Monoclinic Pb3Hg2Sn3S8 from first principles

This crystal was derived from Pb3Cd2Sn3S8 (Cm; itself made from Pb3CdSe4 by substitution) by replacing Cd by Hg.

We optimised the atoms and lattice with plane-wave PBEsol in VASP, keeping the symmetry. We then ran the hybrid HSE06 (VASP) on the result. For comparison we relaxed it with the machine-learned potential PET-OMAD-S.

Computing times, on virtual CPUs of a shared AMD EPYC server
Method | k-points | One run
PBEsol (VASP) | 6×3×6 | 4.6 min on 4 CPUs
r2SCAN (VASP) | 6×3×6 | 5.5 min on 8 CPUs
MS1 (VASP) | 6×3×6 | 4.8 min on 6 CPUs
B1WC (VASP) | 3×2×3 | 4.7 min on 16 CPUs
HSE06 (VASP) | 3×2×3 | 7.9 min on 16 CPUs
PET-OMAD-S | n/a | under 1 s on 1 CPU
One run is the wall time to compute the 16-atom cell from scratch, at fixed geometry with those k-points, plus any analysis of its bands, orbitals and charges, which differs between methods.

A machine-learned potential finds that this structure, once disturbed, distorts and gains at least 32 meV per atom. Spin-orbit coupling is left out of the properties listed below, though the crystal holds Hg and Pb. The formation energy's elemental references include the S8 molecule.

The crystal is monoclinic, Cm (No. 8), with a = 26.342 Å, b = 4.042 Å, c = 7.152 Å, β = 96.5°. Its sites are S 2a (0.3160, 0, 0.442), 2a (0.9397, 0, 0.337), 2a (0.5532, 0, 0.167), 2a (0.1885, 0, 0.066), 2a (0.8163, 0, 0.960), 2a (0.4393, 0, 0.830), 2a (0.0549, 0, 0.670), 2a (0.6861, 0, 0.558); Hg 2a (0.9987, 0, 0.988), 2a (0.4998, 0, 0.493); Sn 2a (0.7528, 0, 0.249), 2a (0.3807, 0, 0.128), 2a (0.8798, 0, 0.623); Pb 2a (0.1203, 0, 0.368), 2a (0.6218, 0, 0.871), 2a (0.2521, 0, 0.750).

Band gap (eV): PBEsol gives 0.22, HSE06 gives 0.64
Formation energy (eV/atom): PBEsol gives −0.386, PET-OMAD-S gives −0.400
Volume per atom (Å³): PBEsol gives 23.65, PET-OMAD-S gives 23.55

The PBEsol gap is so narrow that the bands may be crossed or inverted.

At 0 K, PET-OMAD-S finds it unstable, with imaginary vibration at the zone centre (down to 45i cm⁻¹).